Relaxed structures: ZrTiO4

Films of ZrTiO4 with (001) faces were cut to different thicknesses. Each has the bulk's composition, and bare surfaces. Indices refer to the conventional cell of the ordered crystal (C2/m). On the tetragonal axes of the simpler crystal in which Ti and Zr aren't told apart, (001) is of the type {101}. The in-plane lattice was held at the bulk's, and all atoms relaxed.

The (001) surface of ZrTiO4 (C2/m), 7.2 Å film, relaxed in PBEsol (GPAW):
12
Lattice="3.9112 0 0 -1.9556 5.4351 0 0 0 19.795" pbc="T T F"
O 1.956 2.853 6.305
Zr 0 2.632 6.903
O 0 0.846 7.629
O 0 3.154 8.761
Ti 0 1.061 9.466
O 1.956 0.723 9.661
O 1.956 4.681 10.134
Ti 0 4.343 10.328
O 0 2.25 11.034
O 0 4.559 12.166
Zr 0 2.772 12.892
O 1.956 2.551 13.49

The (001) surface of ZrTiO4 (C2/m), 14.4 Å film, relaxed in PBEsol (GPAW):
24
Lattice="3.9112 0 0 -1.9556 5.4351 0 0 0 27.0124" pbc="T T F"
O 1.956 2.914 6.258
Zr 0 2.768 6.884
O 0 1.038 7.767
O 0 3.662 8.568
Ti 0 1.023 9.583
O 1.956 0.771 9.796
Ti 0 4.331 10.304
O 1.956 4.702 10.276
O 0 2.419 10.867
O 0 4.513 12.288
O 1.956 2.005 13.022
Zr 0 2.543 12.96
O 0 0.666 13.99
Zr 1.956 0.129 14.053
O 0 3.593 14.724
O 1.956 0.252 16.145
O 1.956 3.405 16.736
Ti 0 3.775 16.708
O 0 1.9 17.216
Ti 1.956 1.648 17.43
O 0 4.444 18.444
O 1.956 1.634 19.245
Zr 0 5.338 20.128
O 1.956 5.192 20.755
